Computed properties of C3H5NSe2 (P-1)

C3H5NSe2 was built from C3H5NS2 (P-1) by replacing S by Se.

r2SCAN+D3(BJ): meta-GGA DFT (our DFT code), gave the structure
HSE06+D3(BJ): hybrid DFT (VASP), at the r2SCAN+D3(BJ) geometry

Computing times, on virtual CPUs of a shared AMD EPYC server
Method | k-points | One run
r2SCAN+D3(BJ) (our DFT code) | 4×4×3 | 59 s on 1 CPU
r2SCAN+D3(BJ) (VASP) | 4×4×3 | not given
OFR2 (VASP) | 4×4×3 | not given
r2SCAN+D4 (VASP) | 4×4×3 | not given
DD-RSH-CAM (VASP) | 2×2×2 | not given
HSE06+D3(BJ) (VASP) | 3×3×2 | not given
HSE06+BSE (VASP) | 5×4×4 | not given
One run is the wall time to compute the 22-atom cell from scratch, at fixed geometry with those k-points, plus any analysis of its bands, orbitals and charges, which differs between methods. One run of DD-RSH-CAM (VASP) leaves out the run for its permittivity. Semilocal runs correct the energies, forces and stresses of HSE06+D3(BJ) (VASP) for a coarse k-mesh, and a single run's time leaves them out. The time of a method with +BSE in its name includes its semilocal bands and screening, but not the run whose gap it borrows.

The formation energy's elemental references include diamond-cubic C. The HSE06+D3(BJ) k-mesh is coarse, which can put its gap about 0.05 eV off.

data_C3H5NSe2
_symmetry_space_group_name_H-M 'P-1'
_symmetry_Int_Tables_number 2
_cell_length_a 5.527
_cell_length_b 6.799
_cell_length_c 8.141
_cell_angle_alpha 84.4
_cell_angle_beta 74.71
_cell_angle_gamma 72.24
loop_
_atom_site_label
_atom_site_fract_x
_atom_site_fract_y
_atom_site_fract_z
H1 0.2484 0.7211 0.0001
H2 0.4697 0.635 0.135
H3 0.0052 0.4479 0.7743
H4 0.1392 0.6061 0.3794
H5 0.3264 0.164 0.601
C1 0.8835 0.0358 0.2948
C2 0.2742 0.7278 0.1272
C3 0.0643 0.668 0.2675
N1 0.1564 0.1474 0.6826
Se1 0.6443 0.2802 0.3728
Se2 0.2301 0.018 0.1705

At 0 K, rVV10 in our DFT code finds no imaginary vibration at the zone centre.

Band gap (eV): r2SCAN+D3(BJ) gives 2.87, HSE06+D3(BJ) gives 3.61
Formation energy (eV/atom): r2SCAN+D3(BJ) gives −0.022
Volume per atom (Å³): r2SCAN+D3(BJ) gives 12.77

In r2SCAN+D3(BJ) the gap is direct; the valence edge is mainly Se p; the conduction edge is mainly C p and N p. The hybrid DD-RSH-CAM in the program VASP disagrees on the band gap, giving 4.99 eV. The machine-learned potential MACE-MPA-0+D3(BJ) has no result, as it relaxes the crystal to another structure. Excitons were added by the Bethe-Salpeter equation (HSE06+BSE, in VASP), on r2SCAN bands moved rigidly to the gap of HSE06+D3(BJ). In tests, such excitons' binding energies lay 10 to 90% above those of published calculations. The ions are held still. In a polar crystal their screening weakens the real binding, at times severalfold if it is well under 1 eV. HSE06's gap is often 1 to 3 eV too narrow in a wide-gap crystal, and about 1 eV in a thin film, which puts the excitons too low by as much, and an index up to 15% too high. In HSE06+BSE, the lowest direct exciton's binding energy is 1.60 eV and the lowest bright exciton's energy is 2.71 eV. The binding energy counts from the smallest direct gap, and that exciton is dark or weak.